Relaxed structures: Zr2HfO6

Hydrostatic pressure was applied to Zr2HfO6. The atoms and the lattice relaxed at each pressure.

Zr2HfO6 (P-3m1), unstable to distortion according to a learned potential, relaxed in PBE:
{"group": "P-3m1", "cell": {"a": 3.613, "c": 8.851}, "sites": [["Hf", "1b", 0, 0, 0.5], ["O", "2c", 0, 0, 0.2512], ["O", "2d", "1/3", "2/3", 0.0836], ["O", "2d", "1/3", "2/3", 0.5824], ["Zr", "2d", "1/3", "2/3", 0.8327]]}

Zr2HfO6 (P-3m1), at 2.5 GPa, relaxed in PBE:
{"group": "P-3m1", "cell": {"a": 3.601, "c": 8.821}, "sites": [["Hf", "1b", 0, 0, 0.5], ["O", "2c", 0, 0, 0.2512], ["O", "2d", "1/3", "2/3", 0.0836], ["O", "2d", "1/3", "2/3", 0.5824], ["Zr", "2d", "1/3", "2/3", 0.8328]]}

Zr2HfO6 (P-3m1), at 5 GPa, relaxed in PBE:
{"group": "P-3m1", "cell": {"a": 3.589, "c": 8.792}, "sites": [["Hf", "1b", 0, 0, 0.5], ["O", "2c", 0, 0, 0.2512], ["O", "2d", "1/3", "2/3", 0.0836], ["O", "2d", "1/3", "2/3", 0.5824], ["Zr", "2d", "1/3", "2/3", 0.8328]]}

Zr2HfO6 (P-3m1), at 7.5 GPa, relaxed in PBE:
{"group": "P-3m1", "cell": {"a": 3.578, "c": 8.765}, "sites": [["Hf", "1b", 0, 0, 0.5], ["O", "2c", 0, 0, 0.2511], ["O", "2d", "1/3", "2/3", 0.0835], ["O", "2d", "1/3", "2/3", 0.5824], ["Zr", "2d", "1/3", "2/3", 0.8328]]}

Zr2HfO6 (P-3m1), at 10 GPa, relaxed in PBE:
{"group": "P-3m1", "cell": {"a": 3.567, "c": 8.738}, "sites": [["Hf", "1b", 0, 0, 0.5], ["O", "2c", 0, 0, 0.2511], ["O", "2d", "1/3", "2/3", 0.0835], ["O", "2d", "1/3", "2/3", 0.5824], ["Zr", "2d", "1/3", "2/3", 0.8328]]}
